Computed properties of HgSnAsBi (R3m)

HgSnAsBi was derived from HgGeSbBi (R3m; itself made from InSb by substitution) by replacing Sb by As, then replacing Ge by Sn.

Method
PBE: plane-wave DFT (VASP), gave the structure

Computing times, on virtual CPUs of a shared server
Method | k-points | One run
PBE (VASP) | 10×10×10 | 4 min on 1 CPU
One run is the wall time to compute the 4-atom cell from scratch, at fixed geometry with those k-points, plus any analysis of its bands, orbitals and charges, which differs between methods.

A machine-learned potential finds that this structure, once disturbed, distorts and gains at least 84 meV per atom. The density of states is a broadened average over interpolated bands, and can be 20% or more from the value at the Fermi level itself. The Fermi velocity is from interpolated bands, which at times puts it 10 to 20% too low.

Properties
Property | PBE
Formation energy (eV/atom) | 0.137
Volume per atom (Å³) | 35.24
Density of states at E_F (states/eV per atom) | 0.44
Mean Fermi velocity (10⁵ m/s) | 4.3

It has no band gap in PBE. Local-orbital LDA in the program CP2K disagrees on the volume per atom, giving 32.25 Å³. The machine-learned potential MACE-MPA-0 has no result, as it relaxes the parent to another structure.

Stability
In PBE it is unstable against its elements.

Structure
The crystal is trigonal (R3m). Its primitive cell in POSCAR format:
HgSnAsBi
1.0
2.2916 3.9692 0
-2.2916 3.9692 0
0 -2.6462 7.7478
Sn As Hg Bi
1 1 1 1
Direct
0.0034 0.0034 0.0101
0.3776 0.3776 0.1328
0.493 0.493 0.4789
0.8761 0.8761 0.6282